Crystal record: Ag2HgIn2S5 (P3m1)

The starting structure is that of Cd4HgSe5 (P3m1), with Se replaced by S and Cd replaced by equal parts of Ag and In in one ordered arrangement.

Method
PBE+D3(BJ): plane-wave DFT (GPAW), gave the structure

Computing times, on virtual CPUs of a shared server
Method | k-points | One run
PBE+D3(BJ) (GPAW) | 8×8×1 | 6.7 min on 8 CPUs
r2SCAN+rVV10 (VASP) | 8×8×1 | not given
One run is the wall time to compute the 20-atom cell from scratch, at fixed geometry with those k-points, plus any analysis of its bands, orbitals and charges, which differs between methods.

A machine-learned potential finds that this structure, once disturbed, distorts and gains at least 16 meV per atom. The density of states is a broadened average over interpolated bands, and can be 20% or more from the value at the Fermi level itself. The orbitals' densities at the program's own Fermi level add up to more than the PBE+D3(BJ) density of states. Two such values in three are over 10% too low, and some by half. The formation energy's elemental references include the S8 molecule.

Properties
Formation energy (eV/atom): PBE+D3(BJ) gives −0.235
Volume per atom (Å³): PBE+D3(BJ) gives 25.79
Density of states within 0.4 eV of E_F (states/eV per atom): PBE+D3(BJ) gives 0.34

It has no band gap in PBE+D3(BJ), and the states at the Fermi level are mainly S p and Ag d.

Structure
The crystal is trigonal (P3m1). Its primitive cell in POSCAR format:
Ag2HgIn2S5
1.0
4.0862 0 0
-2.0431 3.5387 0
0 0 35.6672
S Ag In Hg
10 4 4 2
Direct
0 0 0.0091
0 0 0.2491
0 0 0.4299
0 0 0.6188
0 0 0.812
0.3333 0.6667 0.1525
0.3333 0.6667 0.3397
0.3333 0.6667 0.5217
0.3333 0.6667 0.7103
0.3333 0.6667 0.9075
0 0 0.3269
0 0 0.4982
0 0 0.6933
0.3333 0.6667 0.4109
0 0 0.1101
0 0 0.8804
0.3333 0.6667 0.2203
0.3333 0.6667 0.5889
0.3333 0.6667 0.7783
0.3333 0.6667 0.992